Relaxed structures: HfTe2

Sheets with different numbers of (0001) layers were taken from layered HfTe2, stacked as in the bulk. Each sheet stands free in vacuum, and its atoms and in-plane lattice relaxed.

A sheet of HfTe2 (P-3m1), 4 layers, relaxed in PBE+D3(BJ) (GPAW):
12
Lattice="3.8783 0 0 -1.9392 3.3587 0 0 0 36.2639" pbc="T T F"
Te 1.939 1.12 6.429
Hf 0 0 8.238
Te 0 2.239 10.033
Te 1.939 1.12 13.041
Hf 0 0 14.838
Te 0 2.239 16.633
Te 1.939 1.12 19.631
Hf 0 0 21.426
Te 0 2.239 23.223
Te 1.939 1.12 26.231
Hf 0 0 28.026
Te 0 2.239 29.835
